Ge2Sn2Se3Te (P4mm)

Ge2Sn2Se3Te was modelled from Pb2Sn2Se3Te (P4mm; itself made from Pb4SSe3 by substitution) by replacing Pb by Ge.

How was it computed?
Structure relaxed by r2SCAN in the program VASP. Also run on that structure: the hybrid HSE06 (VASP). Relaxed separately: PBEsol (VASP) and the machine-learned potential PET-OMAD-S.

Computing times, on virtual CPUs of a shared Intel Xeon server
Method | k-points | One run
r2SCAN (VASP) | 10×10×4 | not given
r2SCAN (GPAW) | 10×10×4 | 5.2 min on 6 CPUs
PBEsol (VASP) | 10×10×4 | not given
B1WC (VASP) | 4×4×2 | not given
HSE06 (VASP) | 10×10×4 | not given
PET-OMAD-S | n/a | under 1 s on 1 CPU
One run is the wall time to compute the 8-atom cell from scratch, at fixed geometry with those k-points, plus any analysis of its bands, orbitals and charges, which differs between methods. HSE06 (VASP) takes its exact exchange from every second k-point along each axis. Semilocal runs correct the energies, forces and stresses of B1WC (VASP) for a coarse k-mesh, and a single run's time leaves them out.

A machine-learned potential finds that this structure, once disturbed, distorts and gains at least 8 meV per atom. The HSE06 k-mesh misses a band edge, which was reached by a step of 0.28 eV along the r2SCAN bands. Spin-orbit coupling is left out of the properties listed below, though the crystal holds Te.

Where are the atoms?
The crystal is tetragonal (P4mm). Its primitive cell in fractional coordinates:
a, b, c = 4.196, 4.196, 12.094 Å; α, β, γ = 90°, 90°, 90°
Se 0.5 0.5 0.2351
Se 0 0 0.9762
Se 0.5 0.5 0.7396
Sn 0 0 0.2548
Sn 0.5 0.5 0.004
Te 0 0 0.5004
Ge 0 0 0.7618
Ge 0.5 0.5 0.5279

What does the calculation predict?
Property | Method and value
Band gap (eV) | r2SCAN gives 0.33, HSE06 gives 0.52
Formation energy (eV/atom) | r2SCAN gives −0.226, PBEsol gives −0.281, PET-OMAD-S gives −0.286
Volume per atom (Å³) | r2SCAN gives 26.61, PBEsol gives 25.27, PET-OMAD-S gives 25.28
Harmonic-mean electron mass (m_e) | r2SCAN gives 0.244
Harmonic-mean hole mass (m_e) | r2SCAN gives 0.07

In r2SCAN the gap is indirect; the valence edge is mainly Se p, Te p and Sn s.

What is known of its stability?
At 0 K, PET-OMAD-S finds it unstable, with imaginary vibration at the zone centre (down to 86i cm⁻¹).